Relaxed structures: CdSe

One point defect at a time was put into CdSe: Se vacancy; Cd vacancy; Se-on-Cd antisite. The perfect cell has 32 atoms. Its lattice was held, and the atoms relaxed.

A neutral Se vacancy in CdSe (F-43m), 32-atom cell, relaxed in PBE (GPAW):
{"group": "I-43m", "cell": {"a": 12.368}, "sites": [["Cd", "8c", 0.106, 0.106, 0.894], ["Cd", "24g", 0.1254, 0.3727, 0.6273], ["Se", "6b", 0, 0, 0.5], ["Se", "24g", 0.0013, 0.2446, 0.7554]]}

A neutral Cd vacancy in CdSe (F-43m), 32-atom cell, spin-polarized, relaxed in PBE (GPAW):
{"group": "I-43m", "cell": {"a": 12.368}, "sites": [["Cd", "6b", 0, 0, 0.5], ["Cd", "24g", 0.0047, 0.2459, 0.2459], ["Se", "8c", 0.1174, 0.1174, 0.1174], ["Se", "24g", 0.1255, 0.1255, 0.626]]}

A neutral Se-on-Cd antisite in CdSe (F-43m), 32-atom cell, relaxed in PBE (GPAW):
{"group": "R3m", "cell": {"a": 17.491, "c": 10.711}, "sites": [["Cd", "9b", 0.0789, 0.1578, 0.6617], ["Cd", "9b", 0.1671, 0.3343, 0.3353], ["Cd", "9b", 0.168, 0.084, 0.3377], ["Cd", "18c", 0.0025, 0.2528, 0.9919], ["Se", "3a", 0, 0, 0.0804], ["Se", "3a", 0, 0, 0.7567], ["Se", "9b", 0.0017, 0.5008, 0.7513], ["Se", "9b", 0.0838, 0.1675, 0.4129], ["Se", "9b", 0.172, 0.086, 0.0875], ["Se", "18c", 0.0022, 0.2502, 0.744]]}
